Relaxed structures: AgCu7O4

Biaxial strain was applied to AgCu7O4 in the (010) plane. Positive strain is tensile. Indices refer to the conventional cell of the ordered crystal (P2/m). The atoms and the rest of the lattice relaxed, so that the only stress is the imposed one.

AgCu7O4 (P2/m), -0.75% biaxial strain in the (010) plane, relaxed in PBEsol (VASP):
{"group": "P2/m", "cell": {"a": 4.262, "b": 5.808, "c": 6.439, "beta": 99.29}, "sites": [["Ag", "1h", 0.5, 0.5, 0.5], ["Cu", "1d", 0.5, 0, 0], ["Cu", "1e", 0.5, 0.5, 0], ["Cu", "1g", 0.5, 0, 0.5], ["Cu", "4o", 0.0296, 0.2516, 0.2298], ["O", "2m", 0.29, 0, 0.2291], ["O", "2n", 0.226, 0.5, 0.7504]]}

AgCu7O4 (P2/m), +0.75% biaxial strain in the (010) plane, relaxed in PBEsol (VASP):
{"group": "P2/m", "cell": {"a": 4.326, "b": 5.655, "c": 6.536, "beta": 99.29}, "sites": [["Ag", "1h", 0.5, 0.5, 0.5], ["Cu", "1d", 0.5, 0, 0], ["Cu", "1e", 0.5, 0.5, 0], ["Cu", "1g", 0.5, 0, 0.5], ["Cu", "4o", 0.0315, 0.2519, 0.2299], ["O", "2m", 0.3003, 0, 0.2304], ["O", "2n", 0.2331, 0.5, 0.7518]]}

AgCu7O4 (P2/m), +1.5% biaxial strain in the (010) plane, relaxed in PBEsol (VASP):
{"group": "P2/m", "cell": {"a": 4.359, "b": 5.586, "c": 6.585, "beta": 99.29}, "sites": [["Ag", "1h", 0.5, 0.5, 0.5], ["Cu", "1d", 0.5, 0, 0], ["Cu", "1e", 0.5, 0.5, 0], ["Cu", "1g", 0.5, 0, 0.5], ["Cu", "4o", 0.0327, 0.2521, 0.23], ["O", "2m", 0.3049, 0, 0.231], ["O", "2n", 0.2357, 0.5, 0.7527]]}

AgCu7O4 (P2/m), +1.5% biaxial strain in the (010) plane, other dimensions held, relaxed in PBEsol (VASP):
{"group": "P2/m", "cell": {"a": 4.359, "b": 5.73, "c": 6.585, "beta": 99.29}, "sites": [["Ag", "1h", 0.5, 0.5, 0.5], ["Cu", "1d", 0.5, 0, 0], ["Cu", "1e", 0.5, 0.5, 0], ["Cu", "1g", 0.5, 0, 0.5], ["Cu", "4o", 0.036, 0.253, 0.2297], ["O", "2m", 0.2998, 0, 0.2308], ["O", "2n", 0.2275, 0.5, 0.7549]]}
